Relaxed structures: Rb2InBiCl6

In Rb2InBiCl6, a fraction x of the Cl atoms was replaced by Br. Every composition used one cell of 10 atoms with 6 of these sites, and the atoms and the lattice relaxed.

Rb2InBiBr6 (R3), relaxed in PBEsol (VASP):
{"group": "R3", "cell": {"a": 8.126, "c": 20.377}, "sites": [["Bi", "3a", 0, 0, 0.7004], ["Br", "9b", 0.006, 0.4205, 0.444], ["Br", "9b", 0.0926, 0.7346, 0.2821], ["In", "3a", 0, 0, 0.2035], ["Rb", "3a", 0, 0, 0.4812], ["Rb", "3a", 0, 0, 0.9863]]}
